Crystal record: LiLuPdSn (F-43m)

LiLuPdSn was modelled from LiLuNiSn (F-43m) by replacing Ni by Pd.

Method
The DFT code relaxed the cell in HSE06, with the DFT code's soft PAW datasets, plane waves to 420 eV, Gaussian smearing of 0.02 eV. A copy was also relaxed with r2SCAN, the hybrid HISS+SOC and the machine-learned potential MACE-MPA-0.

Computing times, on virtual CPUs of a shared AMD EPYC server
Method | k-points | One run
HSE06 | 8×8×8 | 33 s on 4 CPUs
r2SCAN | 8×8×8 | 24 s on 1 CPU
r2SCAN+rVV10 | 8×8×8 | 16 s on 1 CPU
HISS+SOC | 4×4×4 | 98 s on 2 CPUs
MACE-MPA-0 | n/a | under 1 s on 1 CPU
PBEsol+DMFT (w2dynamics) | 16×16×16 | not given
One run is the wall time to compute the 4-atom cell from scratch, at fixed geometry with those k-points, plus any analysis of its bands, orbitals and charges, which differs between methods. Semilocal runs correct the energies, forces and stresses of HISS+SOC for a coarse k-mesh, and a single run's time leaves them out. DMFT's k-points and times are for primitive cells, which can have fewer atoms, and one run covers its bands and all the iterations of its loop.

HISS is a doubly range-separated hybrid on PBE, with exact exchange only at middle range.

Properties
Band gap (eV): HSE06 gives 0.45, r2SCAN gives 0.38, HISS+SOC gives 0.43
Formation energy (eV/atom): HSE06 gives −0.920, r2SCAN gives −0.829, MACE-MPA-0 gives −0.788
Volume per atom (Å³): HSE06 gives 18.25, r2SCAN gives 18.14, HISS+SOC gives 18.11, MACE-MPA-0 gives 18.32
Bulk modulus (GPa): MACE-MPA-0 gives 95
Harmonic-mean electron mass (m_e): r2SCAN gives 0.480
Harmonic-mean hole mass (m_e): r2SCAN gives 0.21, HISS+SOC gives 0.18
Shear modulus (GPa): MACE-MPA-0 gives 45
Debye temperature from elasticity (K): MACE-MPA-0 gives 277
Highest TO phonon at Γ (cm⁻¹): HSE06 gives 343, r2SCAN gives 342, MACE-MPA-0 gives 381

In HSE06 the gap is indirect. Dynamical mean-field theory (PBEsol+DMFT in w2dynamics; U = 5.1 eV and J = 0.7 eV on Pd d; no 4f states) describes the paramagnet at 600 K. Such results depend on U and J, and a gap is typically 0.6 eV off. The paramagnet is an insulator, whose states are 6% Pd d just below the gap and 14% just above. It has a gap of about 0.2 eV and no large unscreened d moment.

Stability
At 0 K, HSE06 finds no imaginary vibration at the zone centre.

Structure
The crystal is cubic (F-43m). Its primitive cell in POSCAR format:
LiLuPdSn
1.0
-2.3456 -2.3456 3.3172
0 -4.6912 0
2.3456 -2.3456 3.3172
Li Pd Sn Lu
1 1 1 1
Direct
0 0 0
0.5 0.5 0.5
0.25 0.25 0.25
0.75 0.75 0.75